Relaxed structures: Pb5SeTe4

In Pb5SeTe4, every Pb atom was replaced by Zn, Cd or Sn. Each began in the structure of Pb5SeTe4, and the atoms and the lattice relaxed within its symmetry.

Pb5SeTe4 (R-3m), relaxed in r2SCAN:
{"group": "R-3m", "cell": {"a": 4.57, "c": 55.932}, "sites": [["Pb", "3b", 0, 0, 0.5], ["Pb", "6c", 0, 0, 0.0984], ["Pb", "6c", 0, 0, 0.3034], ["Se", "3a", 0, 0, 0], ["Te", "6c", 0, 0, 0.2008], ["Te", "6c", 0, 0, 0.3976]]}

Pb5SeTe4 (R-3m), relaxed in r2SCAN+SOC:
{"group": "R-3m", "cell": {"a": 4.564, "c": 55.817}, "sites": [["Pb", "3b", 0, 0, 0.5], ["Pb", "6c", 0, 0, 0.0983], ["Pb", "6c", 0, 0, 0.3034], ["Se", "3a", 0, 0, 0], ["Te", "6c", 0, 0, 0.2008], ["Te", "6c", 0, 0, 0.3976]]}

Zn5SeTe4 (R-3m), unstable to distortion according to a learned potential, relaxed in PBEsol:
{"group": "R-3m", "cell": {"a": 3.917, "c": 49.105}, "sites": [["Se", "3a", 0, 0, 0], ["Te", "6c", 0, 0, 0.2008], ["Te", "6c", 0, 0, 0.3979], ["Zn", "3b", 0, 0, 0.5], ["Zn", "6c", 0, 0, 0.098], ["Zn", "6c", 0, 0, 0.304]]}

Cd5SeTe4 (R-3m), unstable to distortion according to a learned potential, relaxed in PBEsol:
{"group": "R-3m", "cell": {"a": 4.168, "c": 51.856}, "sites": [["Cd", "3b", 0, 0, 0.5], ["Cd", "6c", 0, 0, 0.0981], ["Cd", "6c", 0, 0, 0.3035], ["Se", "3a", 0, 0, 0], ["Te", "6c", 0, 0, 0.2008], ["Te", "6c", 0, 0, 0.3977]]}

Sn5SeTe4 (R-3m), relaxed in r2SCAN:
{"group": "R-3m", "cell": {"a": 4.457, "c": 54.46}, "sites": [["Se", "3a", 0, 0, 0], ["Sn", "3b", 0, 0, 0.5], ["Sn", "6c", 0, 0, 0.0983], ["Sn", "6c", 0, 0, 0.3035], ["Te", "6c", 0, 0, 0.2008], ["Te", "6c", 0, 0, 0.3975]]}

Sn5SeTe4 (R-3m), relaxed in r2SCAN+SOC:
{"group": "R-3m", "cell": {"a": 4.457, "c": 54.43}, "sites": [["Se", "3a", 0, 0, 0], ["Sn", "3b", 0, 0, 0.5], ["Sn", "6c", 0, 0, 0.0983], ["Sn", "6c", 0, 0, 0.3035], ["Te", "6c", 0, 0, 0.2008], ["Te", "6c", 0, 0, 0.3974]]}

Sn5SeTe4 (R-3m), held on the lattice of Pb5SeTe4, relaxed in r2SCAN:
{"group": "R-3m", "cell": {"a": 4.57, "c": 55.934}, "sites": [["Se", "3a", 0, 0, 0], ["Sn", "3b", 0, 0, 0.5], ["Sn", "6c", 0, 0, 0.0984], ["Sn", "6c", 0, 0, 0.3033], ["Te", "6c", 0, 0, 0.2007], ["Te", "6c", 0, 0, 0.3976]]}

Sn5SeTe4 (R-3m), held on the lattice of Pb5SeTe4, relaxed in PBEsol:
{"group": "R-3m", "cell": {"a": 4.507, "c": 55.169}, "sites": [["Se", "3a", 0, 0, 0], ["Sn", "3b", 0, 0, 0.5], ["Sn", "6c", 0, 0, 0.0983], ["Sn", "6c", 0, 0, 0.3035], ["Te", "6c", 0, 0, 0.2008], ["Te", "6c", 0, 0, 0.3975]]}
